Monoclinic Zr3Se2SH3Cl3 from first principles

Zr3Se2SH3Cl3 was modelled from ZrSHCl (R3m) by replacing 66.7% of the S by Se in an ordered pattern.

Method
We optimised the atoms and lattice with plane-wave r2SCAN+D3(BJ) in our DFT code, keeping the symmetry. For comparison we relaxed it with the hybrid HSE06+D3(BJ) (our DFT code), rVV10 (our DFT code) and the machine-learned potential MACE-MPA-0+D3(BJ).

Computing times, on virtual CPUs of a shared Intel Xeon server
Method | k-points | One run
r2SCAN+D3(BJ) (our DFT code) | 5×5×4 | 3.9 min on 1 CPU
rVV10 (our DFT code) | 5×5×4 | 94 s on 2 CPUs
r2SCAN (VASP) | 5×5×4 | not given
MVS (VASP) | 5×5×4 | not given
HSE06+D3(BJ) (our DFT code) | 3×3×3 | 4.3 min on 1 CPU
MACE-MPA-0+D3(BJ) | n/a | under 1 s on 1 CPU
One run is the wall time to compute the 12-atom cell from scratch, at fixed geometry with those k-points, plus any analysis of its bands, orbitals and charges, which differs between methods. Semilocal runs correct the energies, forces and stresses of HSE06+D3(BJ) (our DFT code) for a coarse k-mesh, and a single run's time leaves them out.

The formation energy's elemental references include the S8 molecule. HSE06+D3(BJ) (our DFT code): In tests on layered crystals, this functional made a layer's own lattice about 1% too small, and put the layers about 3% too close. The HSE06+D3(BJ) k-mesh is coarse, which can put its gap about 0.05 eV off.

Structure
Monoclinic, Cm (No. 8), with a = 6.108 Å, b = 10.579 Å, c = 6.861 Å, β = 107.2°
H 4b (0.494, 0.1674, 0.985), 2a (0.997, 0, 0.986)
S 2a (0.745, 0, 0.237)
Se 4b (0.253, 0.1667, 0.262)
Cl 4b (0.075, 0.1662, 0.727), 2a (0.576, 0, 0.723)
Zr 4b (0.330, 0.3349, 0.995), 2a (0.335, 0, 0.995)

Properties
Property | r2SCAN+D3(BJ) | HSE06+D3(BJ) | rVV10 | MACE-MPA-0+D3(BJ)
Band gap (eV) | 2.23 | 2.73 | 1.86 | n/a
Formation energy (eV/atom) | −1.539 | −1.510 | −1.375 | −1.404
Volume per atom (Å³) | 17.65 | 16.70 | 18.08 | 18.50
Bulk modulus (GPa) | n/a | 53 | 44 | 47
Harmonic-mean hole mass (m_e) | n/a | 0.69 | n/a | n/a
Shear modulus (GPa) | n/a | 34 | 25 | 23

In r2SCAN+D3(BJ) the gap is indirect; the conduction edge is mainly Zr d.

Stability
At 0 K, r2SCAN+D3(BJ) finds no imaginary vibration at the zone centre.